Tetragonal Li2PCl5 from first principles

This crystal was modelled from Li2BiF5 (I4/m) by replacing F by Cl, then replacing Bi by P.

How was it computed?
LDA: plane-wave DFT (VASP), gave the structure
HSE06@PBE: hybrid DFT (GPAW), at the LDA geometry
SevenNet-l3i5: machine-learned potential, relaxed for itself

Computing times, on virtual CPUs of a shared server
Method | k-points | One run
LDA (VASP) | 6×6×6 | not given
HSE06@PBE (GPAW) | 3×3×3 | 38 s on 2 CPUs
SevenNet-l3i5 | n/a | under 1 s on 1 CPU
One run is the wall time to compute the 8-atom cell from scratch, at fixed geometry with those k-points, plus any analysis of its bands, orbitals and charges, which differs between methods.

A machine-learned potential finds that this structure, once disturbed, distorts and gains at least 163 meV per atom. The formation energy's elemental references include orthorhombic P.

Where are the atoms?
The crystal is tetragonal (I4/m). Its primitive cell in fractional coordinates:
a, b, c = 6.053, 6.053, 6.053 Å; α, β, γ = 100.09°, 100.09°, 130.52°
Li 0.75 0.25 0.5
Li 0.25 0.75 0.5
Cl 0.8903 0.7166 0.6068
Cl 0.2834 0.8903 0.1737
Cl 0.7166 0.1097 0.8263
Cl 0.1097 0.2834 0.3932
Cl 0.5 0.5 0
P 0 0 0

P has 6 Cl at 2.36 to 2.53 Å.

What does the calculation predict?
Property | Method and value
Band gap (eV) | LDA gives 0.49, HSE06@PBE gives 0.97
Formation energy (eV/atom) | LDA gives −1.225, SevenNet-l3i5 gives −1.033
Volume per atom (Å³) | LDA gives 19.14, SevenNet-l3i5 gives 21.83
Bulk modulus (GPa) | SevenNet-l3i5 gives 27

In LDA the gap is nearly direct; the valence edge is mainly Cl p and P s; the conduction edge is mainly P p.

What is known of its stability?
At 0 K, SevenNet-l3i5 finds it unstable, with imaginary vibration at the zone centre (down to 338i cm⁻¹).